Relaxed structures: SnGe3

Films of SnGe3 with (11-20) faces were cut to different thicknesses. Hydrogen caps every broken bond. The in-plane lattice was held at the bulk's, and all atoms relaxed.

SnGe3 (P3m1), relaxed in LDA (SIESTA):
{"group": "P3m1", "cell": {"a": 4.148, "c": 6.85}, "sites": [["Ge", "1b", "1/3", "2/3", 0.5497], ["Ge", "1c", "2/3", "1/3", 0.0772], ["Ge", "1c", "2/3", "1/3", 0.4373], ["Sn", "1b", "1/3", "2/3", 0.9358]]}

The (11-20) surface of SnGe3 (P3m1), 4.2 Å film, hydrogen-capped, relaxed in LDA (SIESTA):
16
Lattice="6.8502 0 0 0 7.1847 0 0 0 17.92" pbc="T T F"
H 6.797 2.11 6.495
H 3.636 1.805 6.735
H 6.761 5.166 6.673
H 3.312 5.371 6.719
Sn 0.437 1.212 7.896
Ge 6.313 5.987 7.925
Ge 3.051 1.142 8.026
Ge 3.873 6.032 8.02
Ge 3.873 2.439 9.9
Ge 3.051 4.734 9.894
Ge 6.313 2.394 9.995
Sn 0.437 4.805 10.024
H 6.761 1.574 11.247
H 3.312 1.779 11.201
H 3.636 5.398 11.185
H 6.797 5.702 11.425

The (11-20) surface of SnGe3 (P3m1), 6.3 Å film, hydrogen-capped, relaxed in LDA (SIESTA):
20
Lattice="6.8502 0 0 0 7.1847 0 0 0 20.0296" pbc="T T F"
H 6.834 2.13 6.49
H 6.721 5.157 6.643
H 3.671 1.799 6.798
H 3.272 5.376 6.791
Sn 0.443 1.209 7.888
Ge 6.312 5.986 7.904
Ge 3.06 1.152 8.089
Ge 3.87 6.025 8.084
Ge 3.87 2.416 10.015
Ge 6.334 2.371 10.015
Sn 0.426 4.802 10.015
Ge 3.067 4.762 10.015
Ge 3.06 1.152 11.941
Ge 3.87 6.025 11.945
Sn 0.443 1.209 12.142
Ge 6.312 5.986 12.125
H 3.671 1.799 13.231
H 3.272 5.376 13.238
H 6.721 5.157 13.387
H 6.834 2.13 13.54

The (11-20) surface of SnGe3 (P3m1), 8.4 Å film, hydrogen-capped, relaxed in LDA (SIESTA):
24
Lattice="6.8502 0 0 0 7.1847 0 0 0 22.1392" pbc="T T F"
H 0.019 2.125 6.46
H 6.689 5.149 6.636
H 3.699 1.806 6.865
H 3.247 5.373 6.856
Sn 0.443 1.209 7.874
Ge 6.31 5.987 7.901
Ge 3.055 1.154 8.139
Ge 3.873 6.028 8.135
Ge 6.33 2.377 9.998
Sn 0.43 4.802 10.012
Ge 3.862 2.41 10.077
Ge 3.075 4.774 10.079
Sn 0.43 1.21 12.128
Ge 3.075 1.182 12.06
Ge 3.862 6.002 12.062
Ge 6.33 5.97 12.142
Ge 3.873 2.436 14.004
Ge 3.055 4.747 14
Ge 6.31 2.395 14.239
Sn 0.443 4.802 14.266
H 3.247 1.781 15.283
H 3.699 5.398 15.274
H 6.689 1.556 15.503
H 0.019 5.717 15.68
